Tetragonal MgSn2PbO4 from first principles

This crystal was built from SnO (P4/nmm) by replacing 25% of the Sn by Pb in an ordered pattern, then replacing 33.3% of the Sn by Mg in an ordered pattern.

PBE+D3(BJ): plane-wave DFT (VASP), gave the structure
G0W0@PBE: many-body GW (VASP), at the PBE+D3(BJ) geometry
SevenNet-l3i5+D3(BJ): machine-learned potential, relaxed for itself

Computing times, on virtual CPUs of a shared server
Method | k-points | One run
PBE+D3(BJ) (VASP) | 5×5×5 | not given
r2SCAN+D3(BJ) (GPAW) | 5×5×5 | 7.6 min on 2 CPUs
HSE06@PBE (GPAW) | 3×3×3 | 2.2 min on 4 CPUs
G0W0@PBE (VASP) | 2×2×2 | not given
SevenNet-l3i5+D3(BJ) | n/a | under 1 s on 1 CPU
One run is the wall time to compute the 8-atom cell from scratch, at fixed geometry with those k-points, plus any analysis of its bands, orbitals and charges, which differs between methods.

The G0W0@PBE k-mesh misses a band edge, which was reached by a step of 0.23 eV along the PBE+D3(BJ) bands. Spin-orbit coupling is left out of the properties listed below, though the crystal holds Pb.

The crystal is tetragonal (I4mm). Its primitive cell in extended XYZ format, in Å:
8
Lattice="-3.895 3.895 0 -3.895 -3.895 0 3.895 0 4.7667" pbc="T T T"
O -1.923 -1.948 0.036
O -1.972 1.947 0.036
O 0 -0.025 0.036
O -3.895 0.025 0.036
Pb -3.895 -1.948 1.342
Mg -3.895 1.948 0.567
Sn 1.947 0 3.739
Sn -1.948 0 3.739

Property | Method and value
Band gap (eV) | PBE+D3(BJ) gives 1.69, G0W0@PBE gives 2.24
Formation energy (eV/atom) | PBE+D3(BJ) gives −1.542, SevenNet-l3i5+D3(BJ) gives −1.526
Volume per atom (Å³) | PBE+D3(BJ) gives 18.08, SevenNet-l3i5+D3(BJ) gives 18.05
Mean static permittivity | PBE+D3(BJ) gives 14.3
Bulk modulus (GPa) | SevenNet-l3i5+D3(BJ) gives 33

In PBE+D3(BJ) the gap is indirect; the valence edge is mainly O p and Sn s.

At 0 K, PBE+D3(BJ) finds almost no stiffness against one strain, though PBE+D3(BJ) in the program GPAW finds no imaginary vibration at the zone centre.